Relaxed structures: Mg2Zn3S4Te

One point defect at a time was put into Mg2Zn3S4Te: Mg vacancy (3-fold site); Cu interstitial. The perfect cell has 30 atoms. Its lattice was held, and the atoms relaxed.

Mg2Zn3S4Te (Cm), relaxed in r2SCAN:
{"group": "Cm", "cell": {"a": 6.885, "b": 3.975, "c": 16.674, "beta": 97.91}, "sites": [["Mg", "2a", 0.2412, 0.5, 0.2236], ["Mg", "2a", 0.4917, 0.5, 0.9745], ["S", "2a", 0.0911, 0, 0.2733], ["S", "2a", 0.2139, 0, 0.6419], ["S", "2a", 0.4419, 0.5, 0.8264], ["S", "2a", 0.4859, 0, 0.4575], ["Te", "2a", 0.1856, 0.5, 0.0561], ["Zn", "2a", 0.0329, 0.5, 0.599], ["Zn", "2a", 0.1383, 0, 0.4147], ["Zn", "2a", 0.2609, 0, 0.7831]]}

Mg2Zn3S4Te (Cm), relaxed in PBEsol:
{"group": "Cm", "cell": {"a": 6.834, "b": 3.946, "c": 16.633, "beta": 97.87}, "sites": [["Mg", "2a", 0.0087, 0, 0.0266], ["Mg", "2a", 0.2587, 0, 0.7761], ["S", "2a", 0.0139, 0.5, 0.5421], ["S", "2a", 0.0586, 0, 0.175], ["S", "2a", 0.2862, 0.5, 0.3584], ["S", "2a", 0.4084, 0.5, 0.7253], ["Te", "2a", 0.3142, 0, 0.9434], ["Zn", "2a", 0.2395, 0.5, 0.2177], ["Zn", "2a", 0.3614, 0.5, 0.5845], ["Zn", "2a", 0.4671, 0, 0.401]]}

Mg2Zn3S4Te (Cm), relaxed in r2SCAN+D3(BJ)-ATM:
{"group": "Cm", "cell": {"a": 6.854, "b": 3.957, "c": 16.607, "beta": 97.91}, "sites": [["Mg", "2a", 0.0083, 0, 0.0256], ["Mg", "2a", 0.2589, 0, 0.7765], ["S", "2a", 0.0141, 0.5, 0.5426], ["S", "2a", 0.0581, 0, 0.1737], ["S", "2a", 0.2861, 0.5, 0.3581], ["S", "2a", 0.4089, 0.5, 0.7267], ["Te", "2a", 0.3143, 0, 0.9438], ["Zn", "2a", 0.2391, 0.5, 0.2169], ["Zn", "2a", 0.3617, 0.5, 0.5853], ["Zn", "2a", 0.4671, 0, 0.4009]]}

A neutral Mg vacancy (3-fold site) in Mg2Zn3S4Te (Cm), 30-atom cell, relaxed in r2SCAN:
29
Lattice="0 6.8846 0 5.9622 -3.4423 0 -1.9874 -1.1474 -16.5151" pbc="T T T"
Mg 1.897 -1.2 -16.051
Mg 0.001 2.401 -16.049
Mg -1.895 5.685 -16.049
S 1.982 -1.151 -13.643
S -0.001 2.299 -13.641
S 3.977 2.292 -13.641
Zn -0.001 -0.002 -12.88
Zn 3.974 0 -12.881
Zn 1.985 3.443 -12.88
S 0.001 0 -10.585
S 3.971 -0.002 -10.585
S 1.988 3.443 -10.585
Zn 3.977 -2.297 -9.833
Zn 1.987 1.151 -9.833
Zn -0.003 4.588 -9.835
S 3.987 -2.301 -7.531
S 1.988 1.161 -7.531
S -0.01 4.584 -7.533
Zn 0.032 -0.018 -6.752
Zn 3.944 -0.018 -6.751
Zn 1.988 3.479 -6.752
S 0.092 -0.053 -4.472
S 3.883 -0.053 -4.472
S 1.987 3.549 -4.472
Mg 0 2.295 -3.993
Mg 3.975 2.295 -3.993
Te 1.988 -1.147 -1.219
Te 0.001 2.295 -0.985
Te 3.976 2.296 -0.985

A neutral Mg vacancy (3-fold site) in Mg2Zn3S4Te (Cm), 30-atom cell, relaxed in PBEsol:
29
Lattice="0 6.834 0 5.9184 -3.417 0 -1.9728 -1.139 -16.4759" pbc="T T T"
Mg 1.874 -1.196 -16.011
Mg 0.002 2.396 -16.007
Mg -1.87 5.638 -16.007
S 1.966 -1.143 -13.597
S -0.003 2.281 -13.593
S 3.947 2.274 -13.593
Zn -0.002 -0.004 -12.841
Zn 3.944 -0.001 -12.841
Zn 1.969 3.417 -12.841
S 0.002 -0.001 -10.549
S 3.94 -0.003 -10.549
S 1.973 3.419 -10.549
Zn 3.949 -2.281 -9.801
Zn 1.972 1.144 -9.801
Zn -0.006 4.553 -9.804
S 3.962 -2.286 -7.504
S 1.974 1.158 -7.504
S -0.015 4.547 -7.506
Zn 0.034 -0.019 -6.727
Zn 3.913 -0.019 -6.727
Zn 1.973 3.456 -6.727
S 0.142 -0.081 -4.452
S 3.806 -0.081 -4.452
S 1.973 3.58 -4.452
Mg 0.001 2.278 -4.033
Mg 3.946 2.279 -4.033
Te 1.974 -1.138 -1.271
Te 0.004 2.279 -1.015
Te 3.948 2.281 -1.015

A neutral Mg vacancy (3-fold site) in Mg2Zn3S4Te (Cm), 30-atom cell, relaxed in r2SCAN+D3(BJ)-ATM:
29
Lattice="0 6.8542 0 5.9359 -3.4271 0 -1.9786 -1.1424 -16.4493" pbc="T T T"
Mg 1.881 -1.199 -15.996
Mg 0.001 2.399 -15.993
Mg -1.879 5.655 -15.993
S 1.973 -1.146 -13.594
S -0.002 2.289 -13.592
S 3.96 2.281 -13.592
Zn -0.001 -0.002 -12.834
Zn 3.956 -0.001 -12.834
Zn 1.977 3.428 -12.834
S 0.002 0 -10.542
S 3.953 -0.003 -10.542
S 1.98 3.428 -10.542
Zn 3.961 -2.287 -9.792
Zn 1.978 1.146 -9.792
Zn -0.004 4.567 -9.795
S 3.971 -2.292 -7.495
S 1.979 1.158 -7.495
S -0.012 4.562 -7.497
Zn 0.034 -0.019 -6.716
Zn 3.925 -0.019 -6.716
Zn 1.979 3.466 -6.716
S 0.106 -0.061 -4.44
S 3.852 -0.061 -4.44
S 1.979 3.55 -4.44
Mg 0.001 2.285 -3.973
Mg 3.957 2.285 -3.973
Te 1.979 -1.142 -1.247
Te 0.002 2.285 -0.989
Te 3.958 2.286 -0.989

A neutral Cu interstitial in Mg2Zn3S4Te (Cm), 30-atom cell, spin-polarized, relaxed in r2SCAN:
31
Lattice="0 6.8846 0 5.9622 -3.4423 0 -1.9874 -1.1474 -16.5151" pbc="T T T"
Mg 2.123 -1.069 -16.011
Mg 3.976 2.146 -16.013
Mg -0.128 2.37 -16.013
S 1.949 -1.17 -13.615
S 0.039 2.274 -13.616
S 3.976 2.339 -13.616
Zn 3.974 0 -13.038
Zn 0 0.001 -12.909
Zn 1.989 3.442 -12.909
S 3.973 -0.001 -10.676
S -0.001 0 -10.598
S 1.987 3.441 -10.598
Zn 3.974 -2.276 -9.942
Zn 2.003 1.137 -9.942
Zn -0.017 4.58 -9.949
S 3.976 -2.288 -7.609
S 1.994 1.145 -7.609
S -0.004 4.587 -7.617
Zn 0.001 -0.004 -6.943
Zn 3.979 0.002 -6.928
Zn 1.985 3.445 -6.943
S -0.003 -0.011 -4.608
S 3.977 0.001 -4.597
S 1.976 3.445 -4.608
Mg 1.987 -1.147 -3.822
Mg -0.002 2.285 -3.827
Mg 3.965 2.298 -3.827
Te 2.157 -1.05 -1.055
Te 0.002 2.106 -1.059
Te 3.812 2.391 -1.059
Cu 0.004 4.592 -0.87

A neutral Cu interstitial in Mg2Zn3S4Te (Cm), 30-atom cell, spin-polarized, relaxed in PBEsol:
31
Lattice="0 6.834 0 5.9184 -3.417 0 -1.9728 -1.139 -16.4759" pbc="T T T"
Mg 2.151 -1.036 -15.958
Mg 3.948 2.088 -15.962
Mg -0.163 2.375 -15.962
S 1.947 -1.154 -13.564
S 0.03 2.264 -13.566
S 3.948 2.311 -13.566
Zn 3.947 0.001 -12.963
Zn 0.002 0.002 -12.875
Zn 1.975 3.418 -12.875
S -0.001 0 -10.573
S 3.945 -0.001 -10.629
S 1.972 3.416 -10.573
Zn 3.945 -2.265 -9.914
Zn 1.984 1.132 -9.914
Zn -0.012 4.549 -9.917
S 3.947 -2.273 -7.595
S 1.978 1.138 -7.595
S -0.002 4.555 -7.597
Zn 0.002 -0.001 -6.929
Zn 3.947 0.001 -6.917
Zn 1.973 3.419 -6.929
S -0.007 0.002 -4.611
S 3.927 -0.011 -4.601
S 1.971 3.41 -4.611
Mg 1.948 -1.154 -3.801
Mg -0.008 2.287 -3.813
Mg 3.949 2.267 -3.813
Te 0.004 2.064 -1.054
Te 3.762 2.388 -1.054
Te 2.168 -1.026 -1.044
Cu 0.007 4.56 -1.029

A neutral Cu interstitial in Mg2Zn3S4Te (Cm), 30-atom cell, spin-polarized, relaxed in r2SCAN+D3(BJ)-ATM:
31
Lattice="0 6.8542 0 5.9359 -3.4271 0 -1.9786 -1.1424 -16.4493" pbc="T T T"
Mg 2.134 -1.053 -15.947
Mg 3.96 2.117 -15.949
Mg -0.144 2.371 -15.949
S 1.942 -1.164 -13.56
S 0.037 2.264 -13.562
S 3.958 2.327 -13.562
Zn 3.957 0 -12.984
Zn 0 0.001 -12.861
Zn 1.98 3.427 -12.861
S -0.001 0 -10.556
S 3.955 -0.001 -10.632
S 1.978 3.426 -10.556
Zn 3.956 -2.267 -9.902
Zn 1.993 1.132 -9.902
Zn -0.017 4.56 -9.908
S 3.958 -2.279 -7.576
S 1.984 1.14 -7.576
S -0.005 4.567 -7.583
Zn 0.001 -0.003 -6.912
Zn 3.96 0.002 -6.897
Zn 1.976 3.429 -6.912
S -0.004 -0.008 -4.586
S 3.955 -0.001 -4.574
S 1.97 3.428 -4.586
Mg 1.973 -1.146 -3.798
Mg -0.003 2.279 -3.805
Mg 3.95 2.285 -3.805
Te 0.004 2.085 -1.053
Te 3.786 2.388 -1.053
Te 2.159 -1.038 -1.047
Cu 0.005 4.572 -0.93
